Relaxed structures: MgCdTe2

In MgCdTe2, a fraction x of the Te atoms was replaced by S. Every composition used one cell of 8 atoms with 4 of these sites, and the atoms and the lattice relaxed.

MgCdTe2 (Pm), relaxed in r2SCAN (our DFT code):
{"group": "Pm", "cell": {"a": 7.968, "b": 4.675, "c": 7.992, "beta": 108.77}, "sites": [["Cd", "1a", 0.4904, 0, 0.4926], ["Cd", "1b", 0.4976, 0.5, 0.9994], ["Mg", "1a", 0.0006, 0, 0.002], ["Mg", "1b", 0.7494, 0.5, 0.7375], ["Te", "1a", 0.3709, 0, 0.1198], ["Te", "1a", 0.878, 0, 0.6241], ["Te", "1b", 0.3665, 0.5, 0.6205], ["Te", "1b", 0.8765, 0.5, 0.1166]]}

MgCdTe2 (Pm), relaxed in PBEsol (our DFT code):
{"group": "Pm", "cell": {"a": 7.864, "b": 4.622, "c": 7.869, "beta": 108.74}, "sites": [["Cd", "1a", 0.4955, 0, 0.493], ["Cd", "1b", 0.9973, 0.5, 0.498], ["Mg", "1a", 0.0016, 0, 0.0007], ["Mg", "1b", 0.7378, 0.5, 0.7477], ["Te", "1a", 0.1204, 0, 0.3733], ["Te", "1a", 0.6191, 0, 0.881], ["Te", "1b", 0.1238, 0.5, 0.8775], ["Te", "1b", 0.617, 0.5, 0.3587]]}

MgCdTe2 (Pm), relaxed in BLYP (VASP):
{"group": "Pm", "cell": {"a": 8.284, "b": 4.793, "c": 8.389, "beta": 109.31}, "sites": [["Cd", "1a", 0.4877, 0, 0.4892], ["Cd", "1b", 0.4981, 0.5, 0.0008], ["Mg", "1a", 0.0002, 0, 0.0001], ["Mg", "1b", 0.7495, 0.5, 0.7388], ["Te", "1a", 0.3682, 0, 0.1203], ["Te", "1a", 0.874, 0, 0.6336], ["Te", "1b", 0.3767, 0.5, 0.6251], ["Te", "1b", 0.8754, 0.5, 0.1046]]}

MgCdTe2 (Pm), relaxed in r2SCAN+D3(BJ) (our DFT code):
{"group": "Pm", "cell": {"a": 7.852, "b": 4.656, "c": 7.875, "beta": 108.55}, "sites": [["Cd", "1a", 0.4903, 0, 0.4941], ["Cd", "1b", 0.4975, 0.5, 0.9995], ["Mg", "1a", 0, 0, 0.0022], ["Mg", "1b", 0.75, 0.5, 0.7363], ["Te", "1a", 0.3712, 0, 0.1195], ["Te", "1a", 0.8814, 0, 0.6209], ["Te", "1b", 0.3606, 0.5, 0.6185], ["Te", "1b", 0.8788, 0.5, 0.1215]]}

MgCdTe2 (Pm), relaxed in TM (VASP):
{"group": "Pm", "cell": {"a": 7.829, "b": 4.619, "c": 7.835, "beta": 108.77}, "sites": [["Cd", "1a", 0.494, 0, 0.4973], ["Cd", "1b", 0.4992, 0.5, 0.9978], ["Mg", "1a", 0.9993, 0, 0.9998], ["Mg", "1b", 0.7465, 0.5, 0.7376], ["Te", "1a", 0.372, 0, 0.12], ["Te", "1a", 0.8833, 0, 0.6183], ["Te", "1b", 0.3549, 0.5, 0.6159], ["Te", "1b", 0.8807, 0.5, 0.1258]]}

Mg2Cd2Te3S (Pm), relaxed in PBEsol (our DFT code):
{"group": "Pm", "cell": {"a": 7.9, "b": 4.546, "c": 7.928, "beta": 111.78}, "sites": [["Cd", "1a", 0.4819, 0, 0.4865], ["Cd", "1b", 0.5164, 0.5, 0.9945], ["Mg", "1a", 0.0049, 0, 0.9912], ["Mg", "1b", 0.75, 0.5, 0.7339], ["S", "1a", 0.838, 0, 0.659], ["Te", "1a", 0.3844, 0, 0.1116], ["Te", "1b", 0.3546, 0.5, 0.609], ["Te", "1b", 0.8996, 0.5, 0.1269]]}

MgCdTeS (Pm), relaxed in r2SCAN (our DFT code):
{"group": "Pm", "cell": {"a": 7.367, "b": 4.48, "c": 7.509, "beta": 108.31}, "sites": [["Cd", "1a", 0.473, 0, 0.467], ["Cd", "1b", 0.4979, 0.5, 0.0118], ["Mg", "1a", 0.0297, 0, 0.9934], ["Mg", "1b", 0.7564, 0.5, 0.7309], ["S", "1a", 0.3803, 0, 0.1123], ["S", "1a", 0.8521, 0, 0.6491], ["Te", "1b", 0.3398, 0.5, 0.6126], ["Te", "1b", 0.9005, 0.5, 0.1353]]}

MgCdTeS (Pm), relaxed in PBEsol (our DFT code):
{"group": "Pm", "cell": {"a": 7.273, "b": 4.438, "c": 7.399, "beta": 108.36}, "sites": [["Cd", "1a", 0.4712, 0, 0.471], ["Cd", "1b", 0.5011, 0.5, 0.012], ["Mg", "1a", 0.0325, 0, 0.9905], ["Mg", "1b", 0.7528, 0.5, 0.7301], ["S", "1a", 0.3862, 0, 0.115], ["S", "1a", 0.8518, 0, 0.6413], ["Te", "1b", 0.3285, 0.5, 0.6117], ["Te", "1b", 0.9057, 0.5, 0.1408]]}

MgCdTeS (Pm), relaxed in BLYP (VASP):
{"group": "Pm", "cell": {"a": 7.693, "b": 4.551, "c": 7.913, "beta": 110.09}, "sites": [["Cd", "1a", 0.4707, 0, 0.4614], ["Cd", "1b", 0.4989, 0.5, 0.008], ["Mg", "1a", 0.029, 0, 0.9964], ["Mg", "1b", 0.7563, 0.5, 0.7355], ["S", "1a", 0.3754, 0, 0.1105], ["S", "1a", 0.8515, 0, 0.6627], ["Te", "1b", 0.3485, 0.5, 0.61], ["Te", "1b", 0.8994, 0.5, 0.128]]}

MgCdTeS (Pm), relaxed in r2SCAN+D3(BJ) (our DFT code):
{"group": "Pm", "cell": {"a": 7.239, "b": 4.475, "c": 7.382, "beta": 107.44}, "sites": [["Cd", "1a", 0.4707, 0, 0.47], ["Cd", "1b", 0.4992, 0.5, 0.0149], ["Mg", "1a", 0.0299, 0, 0.9903], ["Mg", "1b", 0.7573, 0.5, 0.7278], ["S", "1a", 0.3818, 0, 0.1134], ["S", "1a", 0.8536, 0, 0.6433], ["Te", "1b", 0.3335, 0.5, 0.6149], ["Te", "1b", 0.9038, 0.5, 0.1378]]}

MgCdTeS (Pm), relaxed in TM (VASP):
{"group": "Pm", "cell": {"a": 7.188, "b": 4.463, "c": 7.333, "beta": 106.99}, "sites": [["Cd", "1a", 0.4655, 0, 0.4742], ["Cd", "1b", 0.5072, 0.5, 0.0197], ["Mg", "1a", 0.0322, 0, 0.9812], ["Mg", "1b", 0.7524, 0.5, 0.7268], ["S", "1a", 0.3845, 0, 0.1155], ["S", "1a", 0.8506, 0, 0.6358], ["Te", "1b", 0.3255, 0.5, 0.6209], ["Te", "1b", 0.912, 0.5, 0.1385]]}

Mg2Cd2TeS3 (Pm), relaxed in r2SCAN (our DFT code):
{"group": "Pm", "cell": {"a": 6.987, "b": 4.392, "c": 7.593, "beta": 109.12}, "sites": [["Cd", "1a", 0.4721, 0, 0.4769], ["Cd", "1b", 0.5047, 0.5, 0.0144], ["Mg", "1a", 0.0177, 0, 0.0115], ["Mg", "1b", 0.7642, 0.5, 0.7316], ["S", "1a", 0.3902, 0, 0.127], ["S", "1a", 0.8689, 0, 0.6582], ["S", "1b", 0.8906, 0.5, 0.0765], ["Te", "1b", 0.3214, 0.5, 0.6162]]}

Mg2Cd2TeS3 (Pm), relaxed in PBEsol (our DFT code) (doubtful: it relaxed to a cell whose proportions differ from the given one's by over 8%):
{"group": "Pm", "cell": {"a": 6.886, "b": 4.368, "c": 7.482, "beta": 108.92}, "sites": [["Cd", "1a", 0.4734, 0, 0.481], ["Cd", "1b", 0.5033, 0.5, 0.0128], ["Mg", "1a", 0.0189, 0, 0.0117], ["Mg", "1b", 0.763, 0.5, 0.7299], ["S", "1a", 0.3946, 0, 0.1293], ["S", "1a", 0.873, 0, 0.6536], ["S", "1b", 0.8912, 0.5, 0.0799], ["Te", "1b", 0.3124, 0.5, 0.6141]]}

MgCdS2 (Pm), relaxed in r2SCAN (our DFT code):
{"group": "Pm", "cell": {"a": 6.884, "b": 4.364, "c": 7.103, "beta": 104.78}, "sites": [["Cd", "1a", 0.4636, 0, 0.4909], ["Cd", "1b", 0.4917, 0.5, 0.0148], ["Mg", "1a", 0.9993, 0, 0.0062], ["Mg", "1b", 0.7697, 0.5, 0.7185], ["S", "1a", 0.3654, 0, 0.1246], ["S", "1a", 0.8722, 0, 0.6368], ["S", "1b", 0.3929, 0.5, 0.6384], ["S", "1b", 0.875, 0.5, 0.0823]]}

MgCdS2 (Pm), relaxed in PBEsol (our DFT code):
{"group": "Pm", "cell": {"a": 6.857, "b": 4.327, "c": 7.038, "beta": 104.94}, "sites": [["Cd", "1a", 0.4697, 0, 0.4922], ["Cd", "1b", 0.491, 0.5, 0.0123], ["Mg", "1a", 0.9997, 0, 0.0073], ["Mg", "1b", 0.767, 0.5, 0.7194], ["S", "1a", 0.3674, 0, 0.125], ["S", "1a", 0.874, 0, 0.6338], ["S", "1b", 0.3875, 0.5, 0.6358], ["S", "1b", 0.8735, 0.5, 0.0867]]}

MgCdS2 (Pm), relaxed in BLYP (VASP):
{"group": "Pm", "cell": {"a": 7.224, "b": 4.378, "c": 7.497, "beta": 106.64}, "sites": [["Cd", "1a", 0.4628, 0, 0.4836], ["Cd", "1b", 0.4962, 0.5, 0.0117], ["Mg", "1a", 0.0013, 0, 0.0044], ["Mg", "1b", 0.7643, 0.5, 0.7255], ["S", "1a", 0.3619, 0, 0.1232], ["S", "1a", 0.8694, 0, 0.6488], ["S", "1b", 0.4004, 0.5, 0.6391], ["S", "1b", 0.8735, 0.5, 0.0762]]}
